Relaxed structures: NaIn2GaI4

In NaIn2GaI4, every Na atom was replaced by Li, K or Rb. Each began in the structure of NaIn2GaI4, and the atoms and the lattice relaxed within its symmetry.

NaIn2GaI4 (P2/m), relaxed in PBEsol (VASP):
{"group": "P2/m", "cell": {"a": 8.062, "b": 4.646, "c": 8.201, "beta": 109.11}, "sites": [["Ga", "1e", 0.5, 0.5, 0], ["I", "2m", 0.2551, 0, 0.7688], ["I", "2n", 0.2418, 0.5, 0.2298], ["In", "1f", 0, 0.5, 0.5], ["In", "1g", 0.5, 0, 0.5], ["Na", "1a", 0, 0, 0]]}

NaIn2GaI4 (P2/m), relaxed in LDA (GPAW):
{"group": "P2/m", "cell": {"a": 7.896, "b": 4.551, "c": 8.057, "beta": 109.07}, "sites": [["Ga", "1e", 0.5, 0.5, 0], ["I", "2m", 0.2548, 0, 0.7694], ["I", "2n", 0.2409, 0.5, 0.2286], ["In", "1f", 0, 0.5, 0.5], ["In", "1g", 0.5, 0, 0.5], ["Na", "1a", 0, 0, 0]]}

NaIn2GaI4 (P2/m), relaxed in GAM (VASP):
{"group": "P2/m", "cell": {"a": 8.63, "b": 4.975, "c": 8.694, "beta": 109.26}, "sites": [["Ga", "1e", 0.5, 0.5, 0], ["I", "2m", 0.2497, 0, 0.7683], ["I", "2n", 0.2369, 0.5, 0.2284], ["In", "1f", 0, 0.5, 0.5], ["In", "1g", 0.5, 0, 0.5], ["Na", "1a", 0, 0, 0]]}

LiIn2GaI4 (P2/m), relaxed in GAM (VASP):
{"group": "P2/m", "cell": {"a": 8.479, "b": 4.906, "c": 8.603, "beta": 108.87}, "sites": [["Ga", "1e", 0.5, 0.5, 0], ["I", "2m", 0.2404, 0, 0.7771], ["I", "2n", 0.229, 0.5, 0.2206], ["In", "1f", 0, 0.5, 0.5], ["In", "1g", 0.5, 0, 0.5], ["Li", "1a", 0, 0, 0]]}

LiIn2GaI4 (P2/m), relaxed in r2SCAN (VASP):
{"group": "P2/m", "cell": {"a": 8.06, "b": 4.619, "c": 8.326, "beta": 108.48}, "sites": [["Ga", "1e", 0.5, 0.5, 0], ["I", "2m", 0.2458, 0, 0.7765], ["I", "2n", 0.2273, 0.5, 0.2166], ["In", "1f", 0, 0.5, 0.5], ["In", "1g", 0.5, 0, 0.5], ["Li", "1a", 0, 0, 0]]}

KIn2GaI4 (P2/m), relaxed in GAM (VASP):
{"group": "P2/m", "cell": {"a": 8.813, "b": 5.086, "c": 8.823, "beta": 109.41}, "sites": [["Ga", "1e", 0.5, 0.5, 0], ["I", "2m", 0.2571, 0, 0.7607], ["I", "2n", 0.2511, 0.5, 0.2421], ["In", "1f", 0, 0.5, 0.5], ["In", "1g", 0.5, 0, 0.5], ["K", "1a", 0, 0, 0]]}

KIn2GaI4 (P2/m), relaxed in r2SCAN (VASP):
{"group": "P2/m", "cell": {"a": 8.467, "b": 4.879, "c": 8.508, "beta": 109.28}, "sites": [["Ga", "1e", 0.5, 0.5, 0], ["I", "2m", 0.261, 0, 0.7609], ["I", "2n", 0.2561, 0.5, 0.2444], ["In", "1f", 0, 0.5, 0.5], ["In", "1g", 0.5, 0, 0.5], ["K", "1a", 0, 0, 0]]}

RbIn2GaI4 (P2/m), relaxed in LDA (GPAW):
{"group": "P2/m", "cell": {"a": 8.192, "b": 4.721, "c": 8.283, "beta": 109.16}, "sites": [["Ga", "1f", 0, 0.5, 0.5], ["I", "2m", 0.2423, 0, 0.7336], ["I", "2n", 0.2524, 0.5, 0.2665], ["In", "1e", 0.5, 0.5, 0], ["In", "1g", 0.5, 0, 0.5], ["Rb", "1a", 0, 0, 0]]}

RbIn2GaI4 (P2/m), relaxed in GAM (VASP):
{"group": "P2/m", "cell": {"a": 8.9, "b": 5.141, "c": 8.911, "beta": 109.43}, "sites": [["Ga", "1f", 0, 0.5, 0.5], ["I", "2m", 0.243, 0, 0.7394], ["I", "2n", 0.2493, 0.5, 0.2585], ["In", "1e", 0.5, 0.5, 0], ["In", "1g", 0.5, 0, 0.5], ["Rb", "1a", 0, 0, 0]]}

RbIn2GaI4 (P2/m), relaxed in r2SCAN (VASP):
{"group": "P2/m", "cell": {"a": 8.578, "b": 4.947, "c": 8.601, "beta": 109.33}, "sites": [["Ga", "1f", 0, 0.5, 0.5], ["I", "2m", 0.2433, 0, 0.7353], ["I", "2n", 0.2525, 0.5, 0.2647], ["In", "1e", 0.5, 0.5, 0], ["In", "1g", 0.5, 0, 0.5], ["Rb", "1a", 0, 0, 0]]}
